Relaxed structures: CaCuP

The amount of Cd in CaCuP was varied, by putting it in place of one Cu atom in cells of 24 and 12 atoms. In each cell the atoms and the lattice relaxed.

Cd substituting for Cu in CaCuP (P63/mmc), 12.5% Cd, relaxed in r2SCAN (VASP):
{"group": "P-6m2", "cell": {"a": 8.081, "c": 8.043}, "sites": [["Ca", "2i", "2/3", "1/3", 0.2436], ["Ca", "6n", 0.1629, 0.3259, 0.2438], ["Cd", "1d", "1/3", "2/3", 0.5], ["Cu", "1a", 0, 0, 0], ["Cu", "3j", 0.0011, 0.5005, 0], ["Cu", "3k", 0.3295, 0.1648, 0.5], ["P", "1b", 0, 0, 0.5], ["P", "1c", "1/3", "2/3", 0], ["P", "3j", 0.3337, 0.1668, 0], ["P", "3k", 0.51, 0.0201, 0.5]]}

Cd substituting for Cu in CaCuP (P63/mmc), 12.5% Cd, relaxed in PBE (VASP):
{"group": "P-6m2", "cell": {"a": 8.141, "c": 8.064}, "sites": [["Ca", "2h", "1/3", "2/3", 0.2439], ["Ca", "6n", 0.3413, 0.1707, 0.2434], ["Cd", "1b", 0, 0, 0.5], ["Cu", "1e", "2/3", "1/3", 0], ["Cu", "3j", 0.1661, 0.3321, 0], ["Cu", "3k", 0.5022, 0.0043, 0.5], ["P", "1a", 0, 0, 0], ["P", "1f", "2/3", "1/3", 0.5], ["P", "3j", 0.0005, 0.5003, 0], ["P", "3k", 0.1769, 0.3537, 0.5]]}

Cd substituting for Cu in CaCuP (P63/mmc), 25% Cd, relaxed in r2SCAN (VASP):
12
Lattice="4.0614 0 0 -2.0307 3.5173 0 0 0 16.5496" pbc="T T T"
Cu 2.016 1.178 1.935
P -0.014 2.35 1.876
Ca 4.047 0.005 3.867
P 2.016 1.178 5.627
Cd -0.014 2.35 6.506
Ca 4.047 0.005 8.644
Cu 2.016 1.178 10.565
P -0.014 2.35 10.593
Ca 4.047 0.005 12.582
P 2.016 1.178 14.505
Cu -0.014 2.35 14.522
Ca 4.047 0.005 16.502

Cd substituting for Cu in CaCuP (P63/mmc), 25% Cd, relaxed in PBE (VASP):
12
Lattice="4.0883 0 0 -2.0441 3.5405 0 0 0 16.61" pbc="T T T"
Cu 2.03 1.186 1.948
P -0.014 2.366 1.876
Ca 4.074 0.005 3.88
P 2.03 1.186 5.619
Cd -0.014 2.366 6.529
Ca 4.074 0.005 8.686
Cu 2.03 1.186 10.606
P -0.014 2.366 10.633
Ca 4.074 0.005 12.636
P 2.03 1.186 14.556
Cu -0.014 2.366 14.582
Ca 4.074 0.005 16.566
